Relaxed structures: Cu2InGaSe4

In Cu2InGaSe4, one Ga atom in 4 was replaced by Si or Cd. All runs used one cell of 32 atoms, in which the atoms and the lattice relaxed.

Si substituting for Ga in Cu2InGaSe4 (I-4), 1 in 4, relaxed in PBE (VASP):
{"group": "I-4", "cell": {"a": 8.171, "c": 23.128}, "sites": [["Cu", "4e", 0, 0, 0.251], ["Cu", "4f", 0, 0.5, 0.5007], ["Cu", "8g", 0.2469, 0.7526, 0.8761], ["Ga", "2b", 0, 0, 0.5], ["Ga", "2c", 0, 0.5, 0.25], ["Ga", "2d", 0, 0.5, 0.75], ["In", "8g", 0.2478, 0.7516, 0.626], ["Se", "8g", 0.013, 0.25, 0.0583], ["Se", "8g", 0.0157, 0.7531, 0.8095], ["Se", "8g", 0.0163, 0.2519, 0.5596], ["Se", "8g", 0.0197, 0.7514, 0.3099], ["Si", "2a", 0, 0, 0]]}
